Relaxed structures: Zr3TaNb2N6

In Zr3TaNb2N6, one Nb atom in 8 (site 2 of 2) was replaced by Sb or W. All runs used one cell of 48 atoms, in which the atoms and the lattice relaxed.

Zr3TaNb2N6 (P3m1), relaxed in r2SCAN (VASP):
{"group": "P3m1", "cell": {"a": 3.067, "c": 16.653}, "sites": [["N", "1b", "1/3", "2/3", 0.0057], ["N", "1b", "1/3", "2/3", 0.1668], ["N", "1b", "1/3", "2/3", 0.3325], ["N", "1b", "1/3", "2/3", 0.495], ["N", "1b", "1/3", "2/3", 0.6659], ["N", "1b", "1/3", "2/3", 0.834], ["Nb", "1a", 0, 0, 0.4158], ["Nb", "1c", "2/3", "1/3", 0.2504], ["Ta", "1a", 0, 0, 0.0842], ["Zr", "1a", 0, 0, 0.7499], ["Zr", "1c", "2/3", "1/3", 0.5828], ["Zr", "1c", "2/3", "1/3", 0.917]]}

Zr3TaNb2N6 (P3m1), relaxed in PBEsol (VASP):
{"group": "P3m1", "cell": {"a": 3.05, "c": 16.488}, "sites": [["N", "1b", "1/3", "2/3", 0.0063], ["N", "1b", "1/3", "2/3", 0.1673], ["N", "1b", "1/3", "2/3", 0.3323], ["N", "1b", "1/3", "2/3", 0.4942], ["N", "1b", "1/3", "2/3", 0.6655], ["N", "1b", "1/3", "2/3", 0.8344], ["Nb", "1a", 0, 0, 0.4154], ["Nb", "1c", "2/3", "1/3", 0.2505], ["Ta", "1a", 0, 0, 0.0847], ["Zr", "1a", 0, 0, 0.7498], ["Zr", "1c", "2/3", "1/3", 0.5823], ["Zr", "1c", "2/3", "1/3", 0.9174]]}

Sb substituting for Nb (site 2 of 2) in Zr3TaNb2N6 (P3m1), 1 in 8, relaxed in r2SCAN (VASP):
{"group": "P3m1", "cell": {"a": 6.173, "c": 16.694}, "sites": [["N", "1b", "1/3", "2/3", 0.1663], ["N", "1b", "1/3", "2/3", 0.3335], ["N", "1b", "1/3", "2/3", 0.5042], ["N", "1b", "1/3", "2/3", 0.6674], ["N", "1b", "1/3", "2/3", 0.8339], ["N", "1b", "1/3", "2/3", 0.9953], ["N", "3d", 0.3292, 0.1646, 0.9964], ["N", "3d", 0.3301, 0.1651, 0.5031], ["N", "3d", 0.3335, 0.1667, 0.3335], ["N", "3d", 0.3335, 0.1668, 0.1663], ["N", "3d", 0.3566, 0.1783, 0.8391], ["N", "3d", 0.3568, 0.1784, 0.6619], ["Nb", "1c", "2/3", "1/3", 0.58], ["Nb", "3d", 0.1677, 0.3355, 0.5828], ["Nb", "3d", 0.5012, 0.0023, 0.7499], ["Sb", "1a", 0, 0, 0.7483], ["Ta", "1c", "2/3", "1/3", 0.9204], ["Ta", "3d", 0.1674, 0.3347, 0.9171], ["Zr", "1a", 0, 0, 0.0843], ["Zr", "1a", 0, 0, 0.4157], ["Zr", "1c", "2/3", "1/3", 0.2501], ["Zr", "3d", 0.1668, 0.3336, 0.2501], ["Zr", "3d", 0.5001, 0.0002, 0.0839], ["Zr", "3d", 0.5001, 0.0003, 0.416]]}

Sb substituting for Nb (site 2 of 2) in Zr3TaNb2N6 (P3m1), 1 in 8, relaxed in PBEsol (VASP):
{"group": "P3m1", "cell": {"a": 6.139, "c": 16.529}, "sites": [["N", "1b", "1/3", "2/3", 0.1661], ["N", "1b", "1/3", "2/3", 0.3339], ["N", "1b", "1/3", "2/3", 0.505], ["N", "1b", "1/3", "2/3", 0.6675], ["N", "1b", "1/3", "2/3", 0.8334], ["N", "1b", "1/3", "2/3", 0.9946], ["N", "3d", 0.3287, 0.1643, 0.9959], ["N", "3d", 0.3296, 0.1648, 0.5038], ["N", "3d", 0.3336, 0.1668, 0.3339], ["N", "3d", 0.3337, 0.1669, 0.1661], ["N", "3d", 0.3568, 0.1784, 0.8386], ["N", "3d", 0.3571, 0.1785, 0.6621], ["Nb", "1c", "2/3", "1/3", 0.5799], ["Nb", "3d", 0.1676, 0.3353, 0.5833], ["Nb", "3d", 0.501, 0.002, 0.7498], ["Sb", "1a", 0, 0, 0.7484], ["Ta", "1c", "2/3", "1/3", 0.9204], ["Ta", "3d", 0.1672, 0.3345, 0.9165], ["Zr", "1a", 0, 0, 0.0841], ["Zr", "1a", 0, 0, 0.4162], ["Zr", "1c", "2/3", "1/3", 0.2502], ["Zr", "3d", 0.0001, 0.5, 0.4166], ["Zr", "3d", 0.0001, 0.5001, 0.0835], ["Zr", "3d", 0.1668, 0.3335, 0.2501]]}

W substituting for Nb (site 2 of 2) in Zr3TaNb2N6 (P3m1), 1 in 8, relaxed in r2SCAN (VASP):
{"group": "P3m1", "cell": {"a": 6.117, "c": 16.712}, "sites": [["N", "1b", "1/3", "2/3", 0.1661], ["N", "1b", "1/3", "2/3", 0.3341], ["N", "1b", "1/3", "2/3", 0.5054], ["N", "1b", "1/3", "2/3", 0.6679], ["N", "1b", "1/3", "2/3", 0.8328], ["N", "1b", "1/3", "2/3", 0.994], ["N", "3d", 0.3262, 0.1631, 0.8317], ["N", "3d", 0.327, 0.1635, 0.6689], ["N", "3d", 0.3333, 0.1666, 0.166], ["N", "3d", 0.3333, 0.1666, 0.3341], ["N", "3d", 0.3339, 0.1669, 0.5056], ["N", "3d", 0.3341, 0.1671, 0.9938], ["Nb", "1c", "2/3", "1/3", 0.5842], ["Nb", "3d", 0.1668, 0.3336, 0.584], ["Nb", "3d", 0.5002, 0.0003, 0.7497], ["Ta", "1c", "2/3", "1/3", 0.9157], ["Ta", "3d", 0.1668, 0.3336, 0.9159], ["W", "1a", 0, 0, 0.7495], ["Zr", "1a", 0, 0, 0.0832], ["Zr", "1a", 0, 0, 0.4171], ["Zr", "1c", "2/3", "1/3", 0.2501], ["Zr", "3d", 0, 0.5, 0.0833], ["Zr", "3d", 0, 0.5, 0.417], ["Zr", "3d", 0.1666, 0.3333, 0.2501]]}

W substituting for Nb (site 2 of 2) in Zr3TaNb2N6 (P3m1), 1 in 8, relaxed in PBEsol (VASP):
{"group": "P3m1", "cell": {"a": 6.085, "c": 16.531}, "sites": [["N", "1b", "1/3", "2/3", 0.1657], ["N", "1b", "1/3", "2/3", 0.3346], ["N", "1b", "1/3", "2/3", 0.506], ["N", "1b", "1/3", "2/3", 0.6679], ["N", "1b", "1/3", "2/3", 0.8325], ["N", "1b", "1/3", "2/3", 0.9936], ["N", "3d", 0.3264, 0.1632, 0.8314], ["N", "3d", 0.3271, 0.1635, 0.6689], ["N", "3d", 0.3332, 0.1666, 0.1656], ["N", "3d", 0.3333, 0.1666, 0.3347], ["N", "3d", 0.3339, 0.167, 0.5062], ["N", "3d", 0.3342, 0.1671, 0.9933], ["Nb", "1c", "2/3", "1/3", 0.5847], ["Nb", "3d", 0, 0.5, 0.7496], ["Nb", "3d", 0.1668, 0.3335, 0.5845], ["Ta", "1c", "2/3", "1/3", 0.915], ["Ta", "3d", 0.1668, 0.3336, 0.9154], ["W", "1a", 0, 0, 0.7494], ["Zr", "1a", 0, 0, 0.0826], ["Zr", "1a", 0, 0, 0.4178], ["Zr", "1c", "2/3", "1/3", 0.2502], ["Zr", "3d", 0.1666, 0.3333, 0.2502], ["Zr", "3d", 0.5, 0, 0.4176], ["Zr", "3d", 0.5, 0, 0.0828]]}
